Relaxed structures: TaPtAl

In TaPtAl, every Pt atom was replaced by Pd, Ag or Ir. Each began in the structure of TaPtAl, and the atoms and the lattice relaxed within its symmetry.

TaPtAl (I4mm), relaxed in PBEsol (our DFT code):
{"group": "I4mm", "cell": {"a": 2.878, "c": 11.107}, "sites": [["Al", "2a", 0, 0, 0.3292], ["Pt", "2a", 0, 0, 0.6815], ["Ta", "2a", 0, 0, 0.0009]]}

TaPtAl (I4mm), relaxed in SOGGA (VASP):
{"group": "I4mm", "cell": {"a": 2.871, "c": 11.089}, "sites": [["Al", "2a", 0, 0, 0.3292], ["Pt", "2a", 0, 0, 0.6813], ["Ta", "2a", 0, 0, 0.0011]]}

TaPtAl (I4mm), relaxed in WC (Quantum ESPRESSO):
{"group": "I4mm", "cell": {"a": 2.884, "c": 11.11}, "sites": [["Al", "2a", 0, 0, 0.3292], ["Pt", "2a", 0, 0, 0.6816], ["Ta", "2a", 0, 0, 0.0008]]}

TaPtAl (I4mm), relaxed in r2SCAN+D3(BJ) (our DFT code):
{"group": "I4mm", "cell": {"a": 2.875, "c": 11.093}, "sites": [["Al", "2a", 0, 0, 0.3287], ["Pt", "2a", 0, 0, 0.6828], ["Ta", "2a", 0, 0, 0.0002]]}

TaPtAl (I4mm), relaxed in HSE03 (our DFT code):
{"group": "I4mm", "cell": {"a": 2.887, "c": 11.144}, "sites": [["Al", "2a", 0, 0, 0.3286], ["Pt", "2a", 0, 0, 0.6828], ["Ta", "2a", 0, 0, 0.0002]]}

TaPtAl (I4mm), relaxed in HSE06 (our DFT code):
{"group": "I4mm", "cell": {"a": 2.884, "c": 11.141}, "sites": [["Al", "2a", 0, 0, 0.3287], ["Pt", "2a", 0, 0, 0.6829], ["Ta", "2a", 0, 0, 0.0001]]}

TaPtAl (I4mm), relaxed in rev-vdW-DF2 (CP2K):
{"group": "I4mm", "cell": {"a": 2.901, "c": 11.171}, "sites": [["Al", "2a", 0, 0, 0.3295], ["Pt", "2a", 0, 0, 0.6813], ["Ta", "2a", 0, 0, 0.0009]]}

TaPdAl (I4mm), relaxed in PBEsol (our DFT code):
{"group": "I4mm", "cell": {"a": 2.869, "c": 11.102}, "sites": [["Al", "2a", 0, 0, 0.3278], ["Pd", "2a", 0, 0, 0.6831], ["Ta", "2a", 0, 0, 0.0006]]}

TaPdAl (I4mm), relaxed in SOGGA (VASP):
{"group": "I4mm", "cell": {"a": 2.863, "c": 11.082}, "sites": [["Al", "2a", 0, 0, 0.3279], ["Pd", "2a", 0, 0, 0.6828], ["Ta", "2a", 0, 0, 0.0009]]}

TaPdAl (I4mm), relaxed in WC (Quantum ESPRESSO):
{"group": "I4mm", "cell": {"a": 2.874, "c": 11.114}, "sites": [["Al", "2a", 0, 0, 0.328], ["Pd", "2a", 0, 0, 0.6831], ["Ta", "2a", 0, 0, 0.0005]]}

TaPdAl (I4mm), relaxed in r2SCAN+D3(BJ) (our DFT code):
{"group": "I4mm", "cell": {"a": 2.866, "c": 11.092}, "sites": [["Al", "2a", 0, 0, 0.3275], ["Pd", "2a", 0, 0, 0.6842], ["Ta", "2a", 0, 0, 0.9999]]}

TaPdAl (I4mm), relaxed in HSE03 (our DFT code):
{"group": "I4mm", "cell": {"a": 2.883, "c": 11.139}, "sites": [["Al", "2a", 0, 0, 0.3274], ["Pd", "2a", 0, 0, 0.6847], ["Ta", "2a", 0, 0, 0.9995]]}

TaPdAl (I4mm), relaxed in HSE06 (our DFT code):
{"group": "I4mm", "cell": {"a": 2.88, "c": 11.131}, "sites": [["Al", "2a", 0, 0, 0.3274], ["Pd", "2a", 0, 0, 0.6848], ["Ta", "2a", 0, 0, 0.9993]]}

TaPdAl (I4mm), relaxed in rev-vdW-DF2 (CP2K):
{"group": "I4mm", "cell": {"a": 2.891, "c": 11.188}, "sites": [["Al", "2a", 0, 0, 0.3284], ["Pd", "2a", 0, 0, 0.6827], ["Ta", "2a", 0, 0, 0.0004]]}

TaAgAl (I4mm), relaxed in PBEsol (our DFT code):
{"group": "I4mm", "cell": {"a": 2.82, "c": 12.315}, "sites": [["Ag", "2a", 0, 0, 0.6763], ["Al", "2a", 0, 0, 0.3366], ["Ta", "2a", 0, 0, 0.9986]]}

TaAgAl (I4mm), relaxed in SOGGA (VASP):
{"group": "I4mm", "cell": {"a": 2.815, "c": 12.265}, "sites": [["Ag", "2a", 0, 0, 0.6764], ["Al", "2a", 0, 0, 0.3363], ["Ta", "2a", 0, 0, 0.999]]}

TaAgAl (I4mm), relaxed in WC (Quantum ESPRESSO):
{"group": "I4mm", "cell": {"a": 2.824, "c": 12.32}, "sites": [["Ag", "2a", 0, 0, 0.6764], ["Al", "2a", 0, 0, 0.3367], ["Ta", "2a", 0, 0, 0.9985]]}

TaAgAl (I4mm), relaxed in r2SCAN+D3(BJ) (our DFT code):
{"group": "I4mm", "cell": {"a": 2.815, "c": 12.356}, "sites": [["Ag", "2a", 0, 0, 0.677], ["Al", "2a", 0, 0, 0.3366], ["Ta", "2a", 0, 0, 0.998]]}

TaAgAl (I4mm), relaxed in HSE03 (our DFT code):
{"group": "I4mm", "cell": {"a": 2.876, "c": 12.117}, "sites": [["Ag", "2a", 0, 0, 0.677], ["Al", "2a", 0, 0, 0.337], ["Ta", "2a", 0, 0, 0.9976]]}

TaAgAl (I4mm), relaxed in HSE06 (our DFT code):
{"group": "I4mm", "cell": {"a": 2.876, "c": 12.086}, "sites": [["Ag", "2a", 0, 0, 0.6771], ["Al", "2a", 0, 0, 0.3369], ["Ta", "2a", 0, 0, 0.9976]]}

TaAgAl (I4mm), relaxed in rev-vdW-DF2 (CP2K):
{"group": "I4mm", "cell": {"a": 2.84, "c": 12.501}, "sites": [["Ag", "2a", 0, 0, 0.6757], ["Al", "2a", 0, 0, 0.3377], ["Ta", "2a", 0, 0, 0.9982]]}

TaIrAl (I4mm), relaxed in PBEsol (our DFT code):
{"group": "I4mm", "cell": {"a": 2.894, "c": 10.778}, "sites": [["Al", "2a", 0, 0, 0.3247], ["Ir", "2a", 0, 0, 0.6801], ["Ta", "2a", 0, 0, 0.0069]]}

TaIrAl (I4mm), relaxed in SOGGA (VASP):
{"group": "I4mm", "cell": {"a": 2.89, "c": 10.757}, "sites": [["Al", "2a", 0, 0, 0.3248], ["Ir", "2a", 0, 0, 0.6798], ["Ta", "2a", 0, 0, 0.007]]}

TaIrAl (I4mm), relaxed in WC (Quantum ESPRESSO):
{"group": "I4mm", "cell": {"a": 2.901, "c": 10.778}, "sites": [["Al", "2a", 0, 0, 0.3248], ["Ir", "2a", 0, 0, 0.6802], ["Ta", "2a", 0, 0, 0.0066]]}

TaIrAl (I4mm), relaxed in r2SCAN+D3(BJ) (our DFT code):
{"group": "I4mm", "cell": {"a": 2.893, "c": 10.748}, "sites": [["Al", "2a", 0, 0, 0.3242], ["Ir", "2a", 0, 0, 0.6812], ["Ta", "2a", 0, 0, 0.0062]]}

TaIrAl (I4mm), relaxed in HSE03 (our DFT code):
{"group": "I4mm", "cell": {"a": 2.899, "c": 10.816}, "sites": [["Al", "2a", 0, 0, 0.3236], ["Ir", "2a", 0, 0, 0.6811], ["Ta", "2a", 0, 0, 0.0069]]}

TaIrAl (I4mm), relaxed in HSE06 (our DFT code):
{"group": "I4mm", "cell": {"a": 2.898, "c": 10.81}, "sites": [["Al", "2a", 0, 0, 0.3235], ["Ir", "2a", 0, 0, 0.6812], ["Ta", "2a", 0, 0, 0.0069]]}

TaIrAl (I4mm), relaxed in rev-vdW-DF2 (CP2K):
{"group": "I4mm", "cell": {"a": 2.91, "c": 10.843}, "sites": [["Al", "2a", 0, 0, 0.3247], ["Ir", "2a", 0, 0, 0.6799], ["Ta", "2a", 0, 0, 0.007]]}

TaAgAl (I4mm), held on the lattice of TaPtAl, relaxed in r2SCAN (our DFT code):
{"group": "I4mm", "cell": {"a": 2.888, "c": 11.148}, "sites": [["Ag", "2a", 0, 0, 0.681], ["Al", "2a", 0, 0, 0.3326], ["Ta", "2a", 0, 0, 0.998]]}

TaAgAl (I4mm), held on the lattice of TaPtAl, relaxed in PBEsol (our DFT code):
{"group": "I4mm", "cell": {"a": 2.878, "c": 11.107}, "sites": [["Ag", "2a", 0, 0, 0.6804], ["Al", "2a", 0, 0, 0.3327], ["Ta", "2a", 0, 0, 0.9986]]}

TaAgAl (I4mm), held on the lattice of TaPtAl, relaxed in SOGGA (VASP):
{"group": "I4mm", "cell": {"a": 2.871, "c": 11.091}, "sites": [["Ag", "2a", 0, 0, 0.6802], ["Al", "2a", 0, 0, 0.3325], ["Ta", "2a", 0, 0, 0.9989]]}

TaAgAl (I4mm), held on the lattice of TaPtAl, relaxed in WC (Quantum ESPRESSO):
{"group": "I4mm", "cell": {"a": 2.884, "c": 11.11}, "sites": [["Ag", "2a", 0, 0, 0.6805], ["Al", "2a", 0, 0, 0.3327], ["Ta", "2a", 0, 0, 0.9984]]}

TaAgAl (I4mm), held on the lattice of TaPtAl, relaxed in r2SCAN+D3(BJ) (our DFT code):
{"group": "I4mm", "cell": {"a": 2.874, "c": 11.094}, "sites": [["Ag", "2a", 0, 0, 0.6812], ["Al", "2a", 0, 0, 0.3324], ["Ta", "2a", 0, 0, 0.998]]}

TaAgAl (I4mm), held on the lattice of TaPtAl, relaxed in HSE03 (our DFT code):
{"group": "I4mm", "cell": {"a": 2.887, "c": 11.144}, "sites": [["Ag", "2a", 0, 0, 0.6811], ["Al", "2a", 0, 0, 0.3329], ["Ta", "2a", 0, 0, 0.9976]]}

TaAgAl (I4mm), held on the lattice of TaPtAl, relaxed in HSE06 (our DFT code):
{"group": "I4mm", "cell": {"a": 2.884, "c": 11.141}, "sites": [["Ag", "2a", 0, 0, 0.6811], ["Al", "2a", 0, 0, 0.3329], ["Ta", "2a", 0, 0, 0.9976]]}

TaAgAl (I4mm), held on the lattice of TaPtAl, relaxed in rev-vdW-DF2 (CP2K):
{"group": "I4mm", "cell": {"a": 2.9, "c": 11.173}, "sites": [["Ag", "2a", 0, 0, 0.6802], ["Al", "2a", 0, 0, 0.3332], ["Ta", "2a", 0, 0, 0.9982]]}
